Computed properties of WRu3FeSi5 (P4mm)

WRu3FeSi5 was derived from WRu3CoSi5 (P4mm; itself made from RuSi by substitution) by replacing Co by Fe.

How was it computed?
r2SCAN: meta-GGA DFT (our DFT code), gave the structure
HSE06: hybrid DFT (our DFT code), relaxed for itself
PBEsol: plane-wave DFT (our DFT code), relaxed for itself
RPA@r2SCAN: random-phase approximation (VASP), at the r2SCAN geometry

Computing times, on virtual CPUs of a shared AMD EPYC server
Method | k-points | One run
r2SCAN (our DFT code) | 11×11×2 | 82 s on 1 CPU
r2SCAN (VASP) | 11×11×2 | not given
PBEsol (our DFT code) | 11×11×2 | 47 s on 1 CPU
OFR2 (VASP) | 11×11×2 | not given
r2SCAN (our DFT code, second run) | 11×11×2 | 41 s on 1 CPU
HSE06 (our DFT code) | 10×10×2 | 86 s on 4 CPUs
RPA@r2SCAN (VASP) | n/a | not given
One run is the wall time to compute the 10-atom cell from scratch, at fixed geometry with those k-points, plus any analysis of its bands, orbitals and charges, which differs between methods. The RPA's time for a cell covers about twenty starts of its program, on the primitive cell and several k-meshes, which count as one run.

The properties listed below are for a state with no moment on Fe. The RPA's numerical error is about 5 meV per atom in a crystal with a clear gap and 15 in one without, or at times three times that, so it doesn't resolve smaller differences. Its formation energies count from magnetic elements whose own energies can be 0.1 to 0.2 eV per atom off. HSE06 tends to make a metal's bands too wide and its moments too large, so a GGA is often nearer to measurement. The density of states is a broadened average over interpolated bands, and can be 20% or more from the value at the Fermi level itself.

Where are the atoms?
The crystal is tetragonal (P4mm). Its primitive cell in fractional coordinates:
a, b, c = 2.891, 2.891, 14.685 Å; α, β, γ = 90°, 90°, 90°
Si 0.5 0.5 0.0922
Si 0.5 0.5 0.2923
Si 0.5 0.5 0.5117
Si 0.5 0.5 0.7118
Si 0.5 0.5 0.8919
Fe 0 0 0.8023
Ru 0 0 0.9923
Ru 0 0 0.1918
Ru 0 0 0.6118
W 0 0 0.4019

What does the calculation predict?
Formation energy (eV/atom): r2SCAN gives −0.363, HSE06 gives −0.404, PBEsol gives −0.512, RPA@r2SCAN gives −0.333
Volume per atom (Å³): r2SCAN gives 12.27, HSE06 gives 12.14, PBEsol gives 12.25
Density of states at E_F (states/eV per atom): r2SCAN gives 0.40, HSE06 gives 0.27, PBEsol gives 0.45
Highest phonon at Γ (cm⁻¹): PBEsol gives 460

It has no band gap in r2SCAN. It has none in HSE06 either.

What is known of its stability?
At 0 K, PBEsol finds no imaginary vibration at the zone centre.